Relaxed structures: Zr8Ni15PdSb8

A second Pd atom was put on Ni sites at different distances from the first, in Pd-doped ZrNi2Sb. All runs used one cell of 32 atoms, in which the atoms and the lattice relaxed.

Zr8Ni15PdSb8 (P3m1), relaxed in r2SCAN:
{"group": "P3m1", "cell": {"a": 8.424, "c": 8.332}, "sites": [["Ni", "1a", 0, 0, 0.6104], ["Ni", "1a", 0, 0, 0.9107], ["Ni", "1c", "2/3", "1/3", 0.0844], ["Ni", "3d", 0.0005, 0.5002, 0.5943], ["Ni", "3d", 0.1658, 0.3316, 0.0951], ["Ni", "3d", 0.1672, 0.3343, 0.4014], ["Ni", "3d", 0.5009, 0.0018, 0.9028], ["Pd", "1c", "2/3", "1/3", 0.4002], ["Sb", "1b", "1/3", "2/3", 0.5009], ["Sb", "1b", "1/3", "2/3", 0.997], ["Sb", "3d", 0.3232, 0.1616, 0.5063], ["Sb", "3d", 0.3335, 0.1667, 0.0007], ["Zr", "1a", 0, 0, 0.2515], ["Zr", "1c", "2/3", "1/3", 0.7498], ["Zr", "3d", 0.0098, 0.5049, 0.2465], ["Zr", "3d", 0.168, 0.3361, 0.7512]]}

Zr8Ni15PdSb8 (P3m1), relaxed in PBEsol:
{"group": "P3m1", "cell": {"a": 8.399, "c": 8.215}, "sites": [["Ni", "1b", "1/3", "2/3", 0.6072], ["Ni", "1b", "1/3", "2/3", 0.9101], ["Ni", "1c", "2/3", "1/3", 0.0841], ["Ni", "3d", 0.1664, 0.3328, 0.4029], ["Ni", "3d", 0.1675, 0.335, 0.0948], ["Ni", "3d", 0.333, 0.1665, 0.5936], ["Ni", "3d", 0.335, 0.1675, 0.9034], ["Pd", "1c", "2/3", "1/3", 0.4007], ["Sb", "1a", 0, 0, 0.501], ["Sb", "1a", 0, 0, 0.9969], ["Sb", "3d", 0, 0.5, 0.0008], ["Sb", "3d", 0.0092, 0.5046, 0.5061], ["Zr", "1b", "1/3", "2/3", 0.2514], ["Zr", "1c", "2/3", "1/3", 0.7502], ["Zr", "3d", 0.1653, 0.3307, 0.7512], ["Zr", "3d", 0.3236, 0.1618, 0.2466]]}

Zr8Ni15PdSb8 (P3m1), relaxed in r2SCAN+rVV10:
{"group": "P3m1", "cell": {"a": 8.403, "c": 8.287}, "sites": [["Ni", "1a", 0, 0, 0.6091], ["Ni", "1a", 0, 0, 0.9105], ["Ni", "1c", "2/3", "1/3", 0.0842], ["Ni", "3d", 0.0005, 0.5002, 0.594], ["Ni", "3d", 0.1658, 0.3316, 0.0949], ["Ni", "3d", 0.1671, 0.3342, 0.4021], ["Ni", "3d", 0.5009, 0.0017, 0.9032], ["Pd", "1c", "2/3", "1/3", 0.4003], ["Sb", "1b", "1/3", "2/3", 0.5009], ["Sb", "1b", "1/3", "2/3", 0.997], ["Sb", "3d", 0.3235, 0.1618, 0.5062], ["Sb", "3d", 0.3334, 0.1667, 0.0007], ["Zr", "1a", 0, 0, 0.2514], ["Zr", "1c", "2/3", "1/3", 0.7499], ["Zr", "3d", 0.0098, 0.5049, 0.2466], ["Zr", "3d", 0.168, 0.3361, 0.7512]]}

Zr4Ni7PdSb4 (P-6m2), close pair, relaxed in r2SCAN:
{"group": "P-6m2", "cell": {"a": 8.453, "c": 8.378}, "sites": [["Ni", "2g", 0, 0, 0.147], ["Ni", "6n", 0.0001, 0.5001, 0.154], ["Ni", "6n", 0.3325, 0.1663, 0.3476], ["Pd", "2h", "1/3", "2/3", 0.3391], ["Sb", "2i", "2/3", "1/3", 0.2476], ["Sb", "6n", 0.1617, 0.3235, 0.2444], ["Zr", "1b", 0, 0, 0.5], ["Zr", "1c", "1/3", "2/3", 0], ["Zr", "3j", 0.3383, 0.1692, 0], ["Zr", "3k", 0.5081, 0.0162, 0.5]]}

Zr4Ni7PdSb4 (started in P-6m2), close pair, relaxed in PBEsol:
{"group": "P3m1", "cell": {"a": 8.427, "c": 8.261}, "sites": [["Ni", "1a", 0, 0, 0.6013], ["Ni", "1a", 0, 0, 0.8985], ["Ni", "3d", 0.0003, 0.5002, 0.5953], ["Ni", "3d", 0.0004, 0.5002, 0.9047], ["Ni", "3d", 0.3324, 0.1662, 0.4035], ["Ni", "3d", 0.3324, 0.1662, 0.0966], ["Pd", "1b", "1/3", "2/3", 0.0887], ["Pd", "1b", "1/3", "2/3", 0.4113], ["Sb", "1c", "2/3", "1/3", 0.5028], ["Sb", "1c", "2/3", "1/3", 0.9972], ["Sb", "3d", 0.162, 0.324, 0.9945], ["Sb", "3d", 0.162, 0.324, 0.5055], ["Zr", "1a", 0, 0, 0.25], ["Zr", "1b", "1/3", "2/3", 0.75], ["Zr", "3d", 0.3383, 0.1692, 0.75], ["Zr", "3d", 0.508, 0.0159, 0.25]]}

Zr4Ni7PdSb4 (Pm), middle pair, relaxed in r2SCAN:
{"group": "Pm", "cell": {"a": 7.333, "b": 4.22, "c": 8.374, "beta": 90.1}, "sites": [["Ni", "1a", 0.3332, 0, 0.9154], ["Ni", "1a", 0.6655, 0, 0.09], ["Ni", "1a", 0.6667, 0, 0.3907], ["Ni", "1b", 0.1671, 0.5, 0.4079], ["Ni", "1b", 0.1693, 0.5, 0.0987], ["Ni", "1b", 0.83, 0.5, 0.9067], ["Ni", "1b", 0.8343, 0.5, 0.6025], ["Pd", "1a", 0.3334, 0, 0.6009], ["Sb", "1a", 0.9899, 0, 0.4939], ["Sb", "1a", 0.9999, 0, 0.0026], ["Sb", "1b", 0.4991, 0.5, 0.9982], ["Sb", "1b", 0.5116, 0.5, 0.4858], ["Zr", "1a", 0.3305, 0, 0.2493], ["Zr", "1a", 0.6762, 0, 0.7519], ["Zr", "1b", 0.1559, 0.5, 0.7579], ["Zr", "1b", 0.8375, 0.5, 0.2476]]}

Zr4Ni7PdSb4 (Pm), middle pair, relaxed in PBEsol:
{"group": "Pm", "cell": {"a": 7.31, "b": 4.209, "c": 8.251, "beta": 90.1}, "sites": [["Ni", "1a", 0.3331, 0, 0.6057], ["Ni", "1a", 0.3346, 0, 0.909], ["Ni", "1a", 0.6667, 0, 0.0844], ["Ni", "1b", 0.1661, 0.5, 0.4003], ["Ni", "1b", 0.1698, 0.5, 0.0937], ["Ni", "1b", 0.8309, 0.5, 0.9019], ["Ni", "1b", 0.8329, 0.5, 0.5914], ["Pd", "1a", 0.6662, 0, 0.4002], ["Sb", "1a", 0.0004, 0, 0.9973], ["Sb", "1a", 0.009, 0, 0.5061], ["Sb", "1b", 0.4895, 0.5, 0.5139], ["Sb", "1b", 0.5006, 0.5, 0.0018], ["Zr", "1a", 0.3239, 0, 0.2481], ["Zr", "1a", 0.6694, 0, 0.7512], ["Zr", "1b", 0.1627, 0.5, 0.7525], ["Zr", "1b", 0.8439, 0.5, 0.2424]]}

Zr4Ni7PdSb4 (Cmc21), far pair, relaxed in r2SCAN:
{"group": "Cmc2_1", "cell": {"a": 8.456, "b": 14.643, "c": 8.371}, "sites": [["Ni", "4a", 0, 0.0842, 0.0832], ["Ni", "4a", 0, 0.4168, 0.9101], ["Ni", "4a", 0, 0.4181, 0.6111], ["Ni", "8b", 0.2471, 0.1665, 0.8989], ["Ni", "8b", 0.2485, 0.3339, 0.0923], ["Pd", "4a", 0, 0.0828, 0.3993], ["Sb", "4a", 0, 0.2501, 0.0013], ["Sb", "4a", 0, 0.2556, 0.5021], ["Sb", "8b", 0.2432, 0.4969, 0.5077], ["Zr", "4a", 0, 0.0887, 0.7465], ["Zr", "4a", 0, 0.4153, 0.2529], ["Zr", "8b", 0.2445, 0.3299, 0.7478]]}

Zr4Ni7PdSb4 (Cmc21), far pair, relaxed in PBEsol:
{"group": "Cmc2_1", "cell": {"a": 8.431, "b": 14.602, "c": 8.249}, "sites": [["Ni", "4a", 0, 0.084, 0.0825], ["Ni", "4a", 0, 0.4169, 0.9095], ["Ni", "4a", 0, 0.4177, 0.6074], ["Ni", "8b", 0.2477, 0.1664, 0.901], ["Ni", "8b", 0.2487, 0.3339, 0.0924], ["Pd", "4a", 0, 0.0827, 0.3995], ["Sb", "4a", 0, 0.2502, 0.0018], ["Sb", "4a", 0, 0.2549, 0.5017], ["Sb", "8b", 0.2436, 0.4974, 0.5076], ["Zr", "4a", 0, 0.0886, 0.747], ["Zr", "4a", 0, 0.4154, 0.2528], ["Zr", "8b", 0.2444, 0.33, 0.748]]}

Zr4Ni7PdSb4 (Cmc21), far pair, relaxed in r2SCAN+rVV10:
{"group": "Cmc2_1", "cell": {"a": 8.435, "b": 14.609, "c": 8.324}, "sites": [["Ni", "4a", 0, 0.0841, 0.0827], ["Ni", "4a", 0, 0.4168, 0.9099], ["Ni", "4a", 0, 0.4179, 0.6094], ["Ni", "8b", 0.2474, 0.1665, 0.9], ["Ni", "8b", 0.2485, 0.3339, 0.0924], ["Pd", "4a", 0, 0.0827, 0.3991], ["Sb", "4a", 0, 0.2501, 0.0015], ["Sb", "4a", 0, 0.2553, 0.502], ["Sb", "8b", 0.2434, 0.4971, 0.5077], ["Zr", "4a", 0, 0.0887, 0.7467], ["Zr", "4a", 0, 0.4154, 0.2529], ["Zr", "8b", 0.2445, 0.3299, 0.7479]]}
